Mg2GeZnO4 (Amm2)

Mg2GeZnO4 was built from Mg2CdZnO4 (Amm2; itself made from ZnO by substitution) by replacing Cd by Ge.

PBE: plane-wave DFT (VASP), gave the structure
HSE06: hybrid DFT (our DFT code), at the PBE geometry
MACE-MPA-0: machine-learned potential, relaxed for itself
r2SCAN: meta-GGA DFT (our DFT code), at the PBE geometry

Computing times, on virtual CPUs of a shared Intel Xeon (Granite Rapids) server
Method | k-points | One run
PBE (VASP) | 11×7×7 | not given
r2SCAN (our DFT code) | 11×7×7 | 6 min on 2 CPUs
HSE06 (our DFT code) | 6×4×4 | 89 s on 4 CPUs
MACE-MPA-0 | n/a | under 1 s on 1 CPU
One run is the wall time to compute the 8-atom cell from scratch, at fixed geometry with those k-points, plus any analysis of its bands, orbitals and charges, which differs between methods.

A machine-learned potential finds that this structure, once disturbed, distorts and gains at least 97 meV per atom.

Property | Method and value
Band gap (eV) | PBE gives 1.33, HSE06 gives 2.20, r2SCAN gives 1.55
Formation energy (eV/atom) | PBE gives −1.795, MACE-MPA-0 gives −1.915
Volume per atom (Å³) | PBE gives 13.93, MACE-MPA-0 gives 13.94
Harmonic-mean electron mass (m_e) | PBE gives 0.814
Harmonic-mean hole mass (m_e) | PBE gives 2.19

In PBE the gap is indirect; the valence edge is mainly O p and Ge s.

At 0 K, MACE-MPA-0 finds it unstable, with imaginary vibration at the zone centre (down to 99i cm⁻¹).

data_Mg2GeZnO4
_symmetry_space_group_name_H-M 'Amm2'
_symmetry_Int_Tables_number 38
_cell_length_a 3.346
_cell_length_b 8.044
_cell_length_c 8.282
_cell_angle_alpha 90
_cell_angle_beta 90
_cell_angle_gamma 90
loop_
_atom_site_label
_atom_site_fract_x
_atom_site_fract_y
_atom_site_fract_z
O1 0.5 0 0.8379
O2 0.5 0 0.1815
O3 0 0.1921 0.4838
Mg1 0.5 0.1792 0.0059
Zn1 0 0 0.3185
Ge1 0 0 0.6826

Mg has 4 O at 1.98 to 2.05 Å; Zn has 4 O at 2.02 to 2.06 Å; Ge has 4 O at 2.11 to 2.26 Å.